Relaxed structures: LaAlTe2

Superlattices of LaAlTe2 and LaAlSe2 were built with (010) interfaces. Each has n planes of Te and then n of Se, and n was varied. Indices refer to the conventional cell of the ordered crystal (Pm). Each stands free: its atoms and lattice relaxed, so the two kinds of layer share one in-plane lattice. The two pure crystals are given unstrained, in the same structure.

LaAlTe2 (Pm), relaxed in PBEsol (VASP):
{"group": "Pm", "cell": {"a": 4.37, "b": 4.398, "c": 6.254, "beta": 110.44}, "sites": [["Al", "1b", 0.7092, 0.5, 0.605], ["La", "1a", 0.9981, 0, 0.0014], ["Te", "1a", 0.2767, 0, 0.5818], ["Te", "1b", 0.5731, 0.5, 0.152]]}

LaAlTe2 (Pm), relaxed in TPSSh (VASP):
{"group": "Pm", "cell": {"a": 4.458, "b": 4.415, "c": 6.323, "beta": 110.5}, "sites": [["Al", "1b", 0.6947, 0.5, 0.603], ["La", "1a", 0.0013, 0, 0.9994], ["Te", "1a", 0.2824, 0, 0.5813], ["Te", "1b", 0.5788, 0.5, 0.1565]]}

LaAlTe2 (Pm), relaxed in vdW-DF-C09 (SIESTA):
{"group": "Pm", "cell": {"a": 4.404, "b": 4.42, "c": 6.305, "beta": 110.42}, "sites": [["Al", "1b", 0.7103, 0.5, 0.6057], ["La", "1a", 0.9982, 0, 0.001], ["Te", "1a", 0.2755, 0, 0.581], ["Te", "1b", 0.5732, 0.5, 0.1525]]}

LaAlTeSe (Pm), 1 + 1 superlattice, relaxed in PBEsol (VASP):
{"group": "Pm", "cell": {"a": 4.335, "b": 4.327, "c": 6.037, "beta": 110.61}, "sites": [["Al", "1b", 0.3596, 0.5, 0.3932], ["La", "1a", 0.98, 0, 0.005], ["Se", "1a", 0.7006, 0, 0.4162], ["Te", "1b", 0.4026, 0.5, 0.8455]]}

LaAlTeSe (Pm), 1 + 1 superlattice, relaxed in TPSSh (VASP):
{"group": "Pm", "cell": {"a": 4.408, "b": 4.33, "c": 6.128, "beta": 110.45}, "sites": [["Al", "1b", 0.3624, 0.5, 0.3958], ["La", "1a", 0.9827, 0, 0.0083], ["Se", "1a", 0.6955, 0, 0.4152], ["Te", "1b", 0.4022, 0.5, 0.8406]]}

LaAlTeSe (Pm), 1 + 1 superlattice, relaxed in vdW-DF-C09 (SIESTA):
{"group": "Pm", "cell": {"a": 4.354, "b": 4.348, "c": 6.098, "beta": 110.44}, "sites": [["Al", "1b", 0.3546, 0.5, 0.3923], ["La", "1a", 0.9805, 0, 0.006], ["Se", "1a", 0.7046, 0, 0.4176], ["Te", "1b", 0.403, 0.5, 0.8439]]}

LaAlTeSe (P1), 2 + 2 superlattice, relaxed in PBEsol (VASP):
8
Lattice="1.4768 -4.0002 -0.0001 -6.0789 -0.0097 0.0023 0.0032 0.0009 -8.5608" pbc="T T T"
Se -3.141 -1.214 -8.523
La -0.029 -0.05 -8.469
Al -2.505 -2.766 -6.496
Se -0.074 -2.303 -6.44
La 1.45 -3.996 -4.378
Te -3.121 -1.09 -4.307
Al -2.707 -2.744 -2.056
Te -0.075 -2.316 -2.13

LaAlTeSe (Pm), 3 + 3 superlattice, relaxed in r2SCAN (VASP):
{"group": "Pm", "cell": {"a": 4.419, "b": 12.925, "c": 6.162, "beta": 110.1}, "sites": [["Al", "1a", 0.6485, 0, 0.5787], ["Al", "2c", 0.6625, 0.3226, 0.6044], ["La", "1b", 0.0029, 0.5, 0.9971], ["La", "2c", 0.0155, 0.1561, 0.001], ["Se", "1a", 0.5863, 0, 0.1641], ["Se", "2c", 0.3131, 0.1604, 0.5894], ["Te", "1b", 0.2822, 0.5, 0.5785], ["Te", "2c", 0.5848, 0.3271, 0.1563]]}

LaAlTeSe (Pm), 3 + 3 superlattice, relaxed in PBEsol (VASP):
{"group": "Pm", "cell": {"a": 4.28, "b": 12.901, "c": 6.065, "beta": 110.16}, "sites": [["Al", "1a", 0.6575, 0, 0.582], ["Al", "2c", 0.6812, 0.3232, 0.609], ["La", "1b", 0.0014, 0.5, 0.9987], ["La", "2c", 0.0145, 0.1558, 0.005], ["Se", "1a", 0.5845, 0, 0.1579], ["Se", "2c", 0.3003, 0.1614, 0.5887], ["Te", "1b", 0.274, 0.5, 0.5758], ["Te", "2c", 0.5812, 0.3276, 0.1504]]}

LaAlSe2 (Pm), relaxed in PBEsol (VASP):
{"group": "Pm", "cell": {"a": 4.159, "b": 4.157, "c": 5.857, "beta": 109.76}, "sites": [["Al", "1b", 0.6717, 0.5, 0.588], ["La", "1a", 0.0135, 0, 0.0124], ["Se", "1a", 0.2934, 0, 0.5877], ["Se", "1b", 0.5786, 0.5, 0.1521]]}

LaAlSe2 (Pm), relaxed in TPSSh (VASP):
{"group": "Pm", "cell": {"a": 4.237, "b": 4.169, "c": 5.918, "beta": 109.76}, "sites": [["Al", "1b", 0.6627, 0.5, 0.5869], ["La", "1a", 0.0142, 0, 0.0097], ["Se", "1a", 0.2983, 0, 0.5864], ["Se", "1b", 0.582, 0.5, 0.1572]]}

LaAlSe2 (Pm), relaxed in vdW-DF-C09 (SIESTA):
{"group": "Pm", "cell": {"a": 4.184, "b": 4.174, "c": 5.909, "beta": 109.68}, "sites": [["Al", "1b", 0.6756, 0.5, 0.5898], ["La", "1a", 0.013, 0, 0.0117], ["Se", "1a", 0.2903, 0, 0.5855], ["Se", "1b", 0.5783, 0.5, 0.1532]]}
